Computed properties of MgSb2 (I4122)

This crystal was modelled from MgAs2 (I4122) by replacing As by Sb.

Method
Our DFT code relaxed the cell in HSE06, with our DFT code's soft PAW datasets, plane waves to 420 eV, Gaussian smearing of 0.02 eV, and energies, forces and stresses corrected to twice the k-points along each axis by r2SCAN's change. That geometry also served for GLLB-SC (GPAW). A copy was also relaxed with r2SCAN (our DFT code) and the machine-learned potential SevenNet-0.

Computing times, on virtual CPUs of a shared AMD EPYC server
Method | k-points | One run
HSE06 (our DFT code) | 5×5×5 | 84 s on 2 CPUs
r2SCAN (our DFT code) | 7×7×7 | 76 s on 1 CPU
GLLB-SC (GPAW) | 7×7×7 | not given
rMS-RPBEl (VASP) | 7×7×7 | not given
HSE12s (our DFT code) | 4×4×4 | 55 s on 2 CPUs
SevenNet-0 | n/a | under 1 s on 1 CPU
One run is the wall time to compute the 6-atom cell from scratch, at fixed geometry with those k-points, plus any analysis of its bands, orbitals and charges, which differs between methods. Semilocal runs correct the energies, forces and stresses of HSE06 (our DFT code) and HSE12s (our DFT code) for a coarse k-mesh, and a single run's time leaves them out.

Spin-orbit coupling is left out of the properties listed below, though the crystal holds Sb.

Structure
data_MgSb2
_symmetry_space_group_name_H-M 'I4122'
_symmetry_Int_Tables_number 98
_cell_length_a 8.622
_cell_length_b 8.622
_cell_length_c 4.999
_cell_angle_alpha 90
_cell_angle_beta 90
_cell_angle_gamma 90
loop_
_atom_site_label
_atom_site_fract_x
_atom_site_fract_y
_atom_site_fract_z
Mg1 0 0 0
Sb1 0.25 0.0411 0.375

Mg has 4 Sb at 2.88 Å.

Stability
At 0 K, HSE06 finds no imaginary vibration at the zone centre, though SevenNet-0 finds it unstable, with imaginary vibration at the zone centre (down to 31i cm⁻¹).

Properties
Property | Method and value
Band gap (eV) | HSE06 gives 1.40, r2SCAN gives 1.19, GLLB-SC gives 1.54
Formation energy (eV/atom) | HSE06 gives −0.260, r2SCAN gives −0.256, SevenNet-0 gives −0.102
Volume per atom (Å³) | HSE06 gives 30.97, r2SCAN gives 31.27, SevenNet-0 gives 31.48
Harmonic-mean electron mass (m_e) | r2SCAN gives 0.220

In HSE06 the gap is nearly direct. Local-orbital PBEsol in the program SIESTA disagrees on the band gap, giving 0.72 eV. PBEsol in our DFT code disagrees on the band gap, giving 0.72 eV.